Ba3CaSi8 (Cmmm)

This crystal was derived from Ba3SrSi8 (Cmmm; itself made from BaSi2 by substitution) by replacing Sr by Ca.

Method
PBEsol: plane-wave DFT (VASP), gave the structure
SevenNet-l3i5: machine-learned potential, relaxed for itself

Computing times, on virtual CPUs of a shared server
Method | k-points | One run
PBEsol (VASP) | 5×5×4 | 89 s on 6 CPUs
SevenNet-l3i5 | n/a | under 1 s on 1 CPU
One run is the wall time to compute the 12-atom cell from scratch, at fixed geometry with those k-points, plus any analysis of its bands, orbitals and charges, which differs between methods.

A machine-learned potential finds that this structure, once disturbed, distorts and gains at least 19 meV per atom. The density of states is a broadened average over interpolated bands, and can be 20% or more from the value at the Fermi level itself.

Structure
The crystal is orthorhombic (Cmmm). Its primitive cell in extended XYZ format, in Å:
12
Lattice="-6.4062 -0.0339 0 1.0062 -6.3268 0 0 0 6.959" pbc="T T T"
Si -3.203 -0.017 1.166
Si -4.49 -1.661 2.284
Si 0.503 -3.163 1.166
Si -0.91 -4.7 2.284
Si -0.91 -4.7 4.675
Si -3.203 -0.017 5.793
Si -4.49 -1.661 4.675
Si 0.503 -3.163 5.793
Ca -2.7 -3.18 0
Ba 0 0 0
Ba -4.066 -4.789 3.479
Ba -1.334 -1.571 3.479

Stability
At 0 K, SevenNet-l3i5 finds it unstable, with imaginary vibration at the zone centre (down to 77i cm⁻¹).

Properties
Formation energy (eV/atom): PBEsol gives −0.363, SevenNet-l3i5 gives −0.324
Volume per atom (Å³): PBEsol gives 23.52, SevenNet-l3i5 gives 24.57
Density of states within 0.4 eV of E_F (states/eV per atom): PBEsol gives 0.51

It has no band gap in PBEsol, and the states at the Fermi level are mainly Si p, Si s and Ba d.